Relaxed structures: ZrO2

In ZrO2, every O atom was replaced by S or Se. Each began in the structure of ZrO2, and the atoms and the lattice relaxed within its symmetry.

ZrO2 (P42/nmc), relaxed in AM05 (Quantum ESPRESSO):
{"group": "P4_2/nmc", "origin": 2, "cell": {"a": 3.59, "c": 5.198}, "sites": [["O", "4d", 0.25, 0.25, 0.0509], ["Zr", "2b", 0.25, 0.75, 0.75]]}

ZrS2 (P42/nmc), unstable to distortion according to a learned potential, relaxed in PBEsol (VASP):
{"group": "P4_2/nmc", "origin": 2, "cell": {"a": 4.369, "c": 6.296}, "sites": [["S", "4d", 0.25, 0.25, 0.0447], ["Zr", "2b", 0.25, 0.75, 0.75]]}

ZrSe2 (P42/nmc), unstable to distortion according to a learned potential, relaxed in PBEsol (VASP):
{"group": "P4_2/nmc", "origin": 2, "cell": {"a": 4.595, "c": 6.616}, "sites": [["Se", "4d", 0.25, 0.25, 0.0429], ["Zr", "2b", 0.25, 0.75, 0.75]]}

ZrSe2 (P42/nmc), unstable to distortion according to a learned potential, relaxed in AM05 (Quantum ESPRESSO):
{"group": "P4_2/nmc", "origin": 2, "cell": {"a": 4.598, "c": 6.619}, "sites": [["Se", "4d", 0.25, 0.25, 0.0432], ["Zr", "2b", 0.25, 0.75, 0.75]]}

ZrSe2 (P42/nmc), unstable to distortion according to a learned potential, relaxed in PBE (SIESTA):
{"group": "P4_2/nmc", "origin": 2, "cell": {"a": 4.672, "c": 6.774}, "sites": [["Se", "4d", 0.25, 0.25, 0.0489], ["Zr", "2b", 0.25, 0.75, 0.75]]}
